Relaxed structures: HfNb2Sn

Films of HfNb2Sn with (100) faces were cut to different thicknesses. Each has the bulk's composition, and bare surfaces. Indices refer to the conventional cell of the ordered crystal (P21/m). The in-plane lattice was held at the bulk's, and all atoms relaxed.

The (100) surface of HfNb2Sn (P21/m), 4.2 Å film, relaxed in r2SCAN:
8
Lattice="3.7002 0 0 0 10.4012 0 0 0 16.7643" pbc="T T F"
Sn 2.775 6.783 6.891
Nb 0.925 1.368 7.284
Hf 2.775 3.703 7.724
Nb 0.925 8.94 7.698
Hf 0.925 5.851 9.04
Nb 2.775 0.613 9.066
Nb 2.775 8.186 9.48
Sn 0.925 2.771 9.873

The (100) surface of HfNb2Sn (P21/m), 4.2 Å film, relaxed in PBEsol:
8
Lattice="3.6103 0 0 0 10.3004 0 0 0 16.7643" pbc="T T F"
Sn 2.708 6.743 6.845
Nb 0.903 1.314 7.314
Nb 0.903 8.92 7.643
Hf 2.708 3.655 7.764
Hf 0.903 5.806 9
Nb 2.708 0.541 9.121
Nb 2.708 8.147 9.45
Sn 0.903 2.718 9.919

The (100) surface of HfNb2Sn (P21/m), 8.5 Å film, relaxed in r2SCAN:
16
Lattice="3.7002 0 0 0 10.4012 0 0 0 20.9982" pbc="T T F"
Nb 0.925 1.426 7.119
Sn 2.775 6.973 7.148
Hf 2.775 3.796 7.502
Nb 0.925 9.088 8.003
Nb 2.775 0.859 8.984
Hf 0.925 5.878 9.193
Sn 0.925 2.955 9.568
Nb 2.775 8.392 9.936
Nb 0.925 0.315 11.062
Sn 2.775 5.752 11.43
Hf 2.775 2.828 11.805
Nb 0.925 7.847 12.014
Nb 2.775 10.02 12.995
Hf 0.925 4.91 13.496
Sn 0.925 1.733 13.85
Nb 2.775 7.281 13.88

The (100) surface of HfNb2Sn (P21/m), 8.5 Å film, relaxed in PBEsol:
16
Lattice="3.6103 0 0 0 10.3004 0 0 0 20.9982" pbc="T T F"
Sn 2.708 7.272 6.94
Nb 0.903 1.588 7.249
Hf 2.708 3.944 7.697
Nb 0.903 9.325 7.914
Hf 0.903 6.116 8.935
Nb 2.708 1.029 9.162
Sn 0.903 3.134 9.828
Nb 2.708 8.418 9.874
Nb 0.903 0.204 11.124
Sn 2.708 5.488 11.17
Nb 0.903 7.594 11.836
Hf 2.708 2.506 12.063
Nb 2.708 9.597 13.084
Hf 0.903 4.678 13.302
Nb 2.708 7.034 13.749
Sn 0.903 1.35 14.059

The (100) surface of HfNb2Sn (P21/m), 12.7 Å film, relaxed in r2SCAN:
24
Lattice="3.7002 0 0 0 10.4012 0 0 0 25.2322" pbc="T T F"
Nb 0.925 1.622 6.917
Hf 2.775 3.939 7.393
Sn 2.775 6.964 7.369
Nb 0.925 9.132 8.107
Nb 2.775 0.923 8.75
Sn 0.925 3.019 9.399
Hf 0.925 5.933 9.503
Nb 2.775 8.479 10.08
Nb 0.925 0.394 10.828
Hf 2.775 3.051 11.586
Sn 2.775 5.983 11.756
Nb 0.925 8.061 12.317
Nb 2.775 10.199 12.915
Sn 0.925 1.877 13.476
Hf 0.925 4.808 13.646
Nb 2.775 7.465 14.404
Nb 0.925 9.781 15.152
Hf 2.775 1.926 15.73
Sn 2.775 4.84 15.833
Nb 0.925 6.936 16.482
Nb 2.775 9.128 17.126
Hf 0.925 3.92 17.839
Sn 0.925 0.895 17.864
Nb 2.775 6.237 18.315

The (100) surface of HfNb2Sn (P21/m), 12.7 Å film, relaxed in PBEsol:
24
Lattice="3.6103 0 0 0 10.3004 0 0 0 25.2322" pbc="T T F"
Nb 0.903 1.711 6.95
Sn 2.708 7.062 7.259
Hf 2.708 4.038 7.39
Nb 0.903 9.183 8.08
Nb 2.708 1.015 8.779
Sn 0.903 3.107 9.424
Hf 0.903 6.006 9.393
Nb 2.708 8.473 10.073
Nb 0.903 0.437 10.853
Hf 2.708 2.99 11.636
Sn 2.708 5.924 11.669
Nb 0.903 7.995 12.296
Nb 2.708 10.088 12.937
Sn 0.903 1.859 13.563
Hf 0.903 4.794 13.596
Nb 2.708 7.346 14.379
Nb 0.903 9.611 15.159
Hf 2.708 1.777 15.839
Sn 2.708 4.676 15.808
Nb 0.903 6.769 16.453
Nb 2.708 8.901 17.152
Hf 0.903 3.745 17.842
Sn 0.903 0.722 17.973
Nb 2.708 6.072 18.282
